Relaxed structures: Ti2MnRh2CoAl2

In Ti2MnRh2CoAl2, every Rh atom was replaced by Ni, Pd, Pt or Au. Each began in the structure of Ti2MnRh2CoAl2, and the atoms and the lattice relaxed within its symmetry.

Ti2MnRh2CoAl2 (P-4m2), relaxed in N12 (VASP):
{"group": "P-4m2", "cell": {"a": 4.179, "c": 5.927}, "sites": [["Al", "2g", 0, 0.5, 0.7502], ["Co", "1c", 0.5, 0.5, 0.5], ["Mn", "1a", 0, 0, 0], ["Rh", "1b", 0.5, 0.5, 0], ["Rh", "1d", 0, 0, 0.5], ["Ti", "2g", 0, 0.5, 0.2414]]}

Ti2MnRh2CoAl2 (P-4m2), relaxed in HSE06 (our DFT code):
{"group": "P-4m2", "cell": {"a": 4.187, "c": 5.933}, "sites": [["Al", "2g", 0, 0.5, 0.7543], ["Co", "1c", 0.5, 0.5, 0.5], ["Mn", "1a", 0, 0, 0], ["Rh", "1b", 0.5, 0.5, 0], ["Rh", "1d", 0, 0, 0.5], ["Ti", "2g", 0, 0.5, 0.2421]]}

Ti2MnRh2CoAl2 (P-4m2), relaxed in HISS (our DFT code):
{"group": "P-4m2", "cell": {"a": 4.174, "c": 5.917}, "sites": [["Al", "2g", 0, 0.5, 0.7553], ["Co", "1c", 0.5, 0.5, 0.5], ["Mn", "1a", 0, 0, 0], ["Rh", "1b", 0.5, 0.5, 0], ["Rh", "1d", 0, 0, 0.5], ["Ti", "2g", 0, 0.5, 0.2423]]}

Ti2MnNi2CoAl2 (P-4m2), relaxed in HSE06 (our DFT code):
{"group": "P-4m2", "cell": {"a": 4.117, "c": 5.783}, "sites": [["Al", "2g", 0, 0.5, 0.7518], ["Co", "1c", 0.5, 0.5, 0.5], ["Mn", "1a", 0, 0, 0], ["Ni", "1b", 0.5, 0.5, 0], ["Ni", "1d", 0, 0, 0.5], ["Ti", "2g", 0, 0.5, 0.2549]]}

Ti2MnNi2CoAl2 (P-4m2), relaxed in HISS (our DFT code):
{"group": "P-4m2", "cell": {"a": 4.084, "c": 5.819}, "sites": [["Al", "2g", 0, 0.5, 0.7525], ["Co", "1c", 0.5, 0.5, 0.5], ["Mn", "1a", 0, 0, 0], ["Ni", "1b", 0.5, 0.5, 0], ["Ni", "1d", 0, 0, 0.5], ["Ti", "2g", 0, 0.5, 0.2536]]}

Ti2MnPd2CoAl2 (P-4m2), spin-polarized, relaxed in N12 (VASP):
{"group": "P-4m2", "cell": {"a": 4.211, "c": 6.038}, "sites": [["Al", "2g", 0, 0.5, 0.749], ["Co", "1c", 0.5, 0.5, 0.5], ["Mn", "1a", 0, 0, 0], ["Pd", "1b", 0.5, 0.5, 0], ["Pd", "1d", 0, 0, 0.5], ["Ti", "2g", 0, 0.5, 0.2482]]}

Ti2MnPd2CoAl2 (P-4m2), spin-polarized, relaxed in HSE06 (our DFT code) (doubtful):
{"group": "P-4m2", "cell": {"a": 4.267, "c": 6.054}, "sites": [["Al", "2g", 0, 0.5, 0.7514], ["Co", "1c", 0.5, 0.5, 0.5], ["Mn", "1a", 0, 0, 0], ["Pd", "1b", 0.5, 0.5, 0], ["Pd", "1d", 0, 0, 0.5], ["Ti", "2g", 0, 0.5, 0.2469]]}

Ti2MnPd2CoAl2 (P-4m2), spin-polarized, relaxed in HISS (our DFT code) (doubtful):
{"group": "P-4m2", "cell": {"a": 4.264, "c": 6.044}, "sites": [["Al", "2g", 0, 0.5, 0.7518], ["Co", "1c", 0.5, 0.5, 0.5], ["Mn", "1a", 0, 0, 0], ["Pd", "1b", 0.5, 0.5, 0], ["Pd", "1d", 0, 0, 0.5], ["Ti", "2g", 0, 0.5, 0.2472]]}

Ti2MnPt2CoAl2 (P-4m2), spin-polarized, relaxed in N12 (VASP):
{"group": "P-4m2", "cell": {"a": 4.233, "c": 6.008}, "sites": [["Al", "2g", 0, 0.5, 0.7474], ["Co", "1c", 0.5, 0.5, 0.5], ["Mn", "1a", 0, 0, 0], ["Pt", "1b", 0.5, 0.5, 0], ["Pt", "1d", 0, 0, 0.5], ["Ti", "2g", 0, 0.5, 0.2484]]}

Ti2MnPt2CoAl2 (P-4m2), spin-polarized, relaxed in HSE06 (our DFT code) (doubtful):
{"group": "P-4m2", "cell": {"a": 4.27, "c": 6.048}, "sites": [["Al", "2g", 0, 0.5, 0.7497], ["Co", "1c", 0.5, 0.5, 0.5], ["Mn", "1a", 0, 0, 0], ["Pt", "1b", 0.5, 0.5, 0], ["Pt", "1d", 0, 0, 0.5], ["Ti", "2g", 0, 0.5, 0.2474]]}

Ti2MnPt2CoAl2 (P-4m2), spin-polarized, relaxed in HISS (our DFT code) (doubtful):
{"group": "P-4m2", "cell": {"a": 4.263, "c": 6.034}, "sites": [["Al", "2g", 0, 0.5, 0.75], ["Co", "1c", 0.5, 0.5, 0.5], ["Mn", "1a", 0, 0, 0], ["Pt", "1b", 0.5, 0.5, 0], ["Pt", "1d", 0, 0, 0.5], ["Ti", "2g", 0, 0.5, 0.2477]]}

Ti2MnAu2CoAl2 (P-4m2), spin-polarized, relaxed in N12 (VASP):
{"group": "P-4m2", "cell": {"a": 4.027, "c": 6.991}, "sites": [["Al", "2g", 0, 0.5, 0.7488], ["Au", "1b", 0.5, 0.5, 0], ["Au", "1d", 0, 0, 0.5], ["Co", "1c", 0.5, 0.5, 0.5], ["Mn", "1a", 0, 0, 0], ["Ti", "2g", 0, 0.5, 0.2459]]}

Ti2MnNi2CoAl2 (P-4m2), held on the lattice of Ti2MnRh2CoAl2, relaxed in PBEsol (our DFT code):
{"group": "P-4m2", "cell": {"a": 4.178, "c": 5.929}, "sites": [["Al", "2g", 0, 0.5, 0.7499], ["Co", "1c", 0.5, 0.5, 0.5], ["Mn", "1a", 0, 0, 0], ["Ni", "1b", 0.5, 0.5, 0], ["Ni", "1d", 0, 0, 0.5], ["Ti", "2g", 0, 0.5, 0.2503]]}

Ti2MnNi2CoAl2 (P-4m2), held on the lattice of Ti2MnRh2CoAl2, relaxed in HSE06 (our DFT code):
{"group": "P-4m2", "cell": {"a": 4.187, "c": 5.932}, "sites": [["Al", "2g", 0, 0.5, 0.7523], ["Co", "1c", 0.5, 0.5, 0.5], ["Mn", "1a", 0, 0, 0], ["Ni", "1b", 0.5, 0.5, 0], ["Ni", "1d", 0, 0, 0.5], ["Ti", "2g", 0, 0.5, 0.2551]]}

Ti2MnNi2CoAl2 (P-4m2), held on the lattice of Ti2MnRh2CoAl2, relaxed in HISS (our DFT code):
{"group": "P-4m2", "cell": {"a": 4.174, "c": 5.916}, "sites": [["Al", "2g", 0, 0.5, 0.7532], ["Co", "1c", 0.5, 0.5, 0.5], ["Mn", "1a", 0, 0, 0], ["Ni", "1b", 0.5, 0.5, 0], ["Ni", "1d", 0, 0, 0.5], ["Ti", "2g", 0, 0.5, 0.2544]]}
